Relaxed structures: In2Ga2S2TeSe

One point defect at a time was put into In2Ga2S2TeSe: Ga vacancy (site 4 of 4); S-on-In antisite (next to 1 In, 1 Se and 2 Te); Te-on-In antisite (next to 1 In, 2 Se and 1 Te). The perfect cell has 24 atoms. Its lattice was held, and the atoms relaxed.

A neutral Ga vacancy (site 4 of 4) in In2Ga2S2TeSe (P31m), 24-atom cell, spin-polarized, relaxed in PBE+D3(BJ) (VASP):
{"group": "P31m", "cell": {"a": 6.712, "c": 16.444}, "sites": [["Ga", "1a", 0, 0, 0.1115], ["Ga", "2b", "1/3", "2/3", 0.052], ["Ga", "2b", "1/3", "2/3", 0.8957], ["In", "3c", 0, 0.6734, 0.4249], ["In", "3c", 0, 0.6739, 0.5948], ["S", "3c", 0, 0.3348, 0.1253], ["S", "3c", 0, 0.3355, 0.8676], ["Se", "1a", 0, 0, 0.3358], ["Se", "2b", "1/3", "2/3", 0.6742], ["Te", "1a", 0, 0, 0.701], ["Te", "2b", "1/3", "2/3", 0.3234]]}

A neutral S-on-In antisite (next to 1 In, 1 Se and 2 Te) in In2Ga2S2TeSe (P31m), 24-atom cell, spin-polarized, relaxed in PBE+D3(BJ) (VASP):
24
Lattice="-3.3559 0 5.8127 -6.7119 0 0 0 -16.4437 0" pbc="T T T"
Te -4.371 -11.219 0.135
In -6.705 -6.457 0.133
Se -4.583 -4.991 0.061
In -6.464 -9.274 0.303
S -3.203 -7.775 1.325
S -5.674 -2.131 1.844
Ga -1.189 -1.168 1.846
Ga -1.169 -15.159 1.855
S -5.626 -14.254 1.854
Se -7.356 -11.066 2.095
Te -2.024 -5.793 2.095
In -2.984 -10.077 2.235
Ga -4.509 -15.189 3.791
S -2.289 -14.205 3.789
Te -4.677 -5.181 3.787
S -2.288 -2.166 3.757
Ga -4.526 -1.21 3.782
In -6.546 -9.505 4.066
In -6.93 -6.767 4.186
Se -4.291 -10.823 4.296
Ga -7.875 -15.197 5.713
S -5.638 -14.231 5.719
S -5.64 -2.145 5.736
Ga -7.889 -1.225 5.708

A neutral Te-on-In antisite (next to 1 In, 2 Se and 1 Te) in In2Ga2S2TeSe (P31m), 24-atom cell, spin-polarized, relaxed in PBE+D3(BJ) (VASP):
24
Lattice="-3.3559 0 5.8127 -6.7119 0 0 0 -16.4437 0" pbc="T T T"
S -2.178 -14.241 0.046
S -2.164 -2.123 0.049
Ga -4.412 -1.216 0.035
Ga -4.389 -15.212 0.052
In -6.731 -9.976 0.083
Te -4.103 -10.945 0.697
In -3.917 -6.023 1.621
Te -2.905 -8.623 1.69
Te -1.212 -5.355 1.804
Ga -7.74 -15.142 1.989
S -5.489 -14.231 1.969
Se -7.785 -11.454 2.003
S -5.523 -2.152 1.979
Ga -7.759 -1.168 1.981
In -7.036 -7.343 3.782
Ga -4.388 -15.152 3.923
S -8.854 -14.229 3.948
Se -4.269 -11.359 3.915
In -6.584 -10.176 3.888
S -8.887 -2.139 3.898
Ga -4.401 -1.174 3.91
Te -5.024 -5.263 3.997
Se -8.342 -5.432 5.212
In -3.645 -7.196 5.603
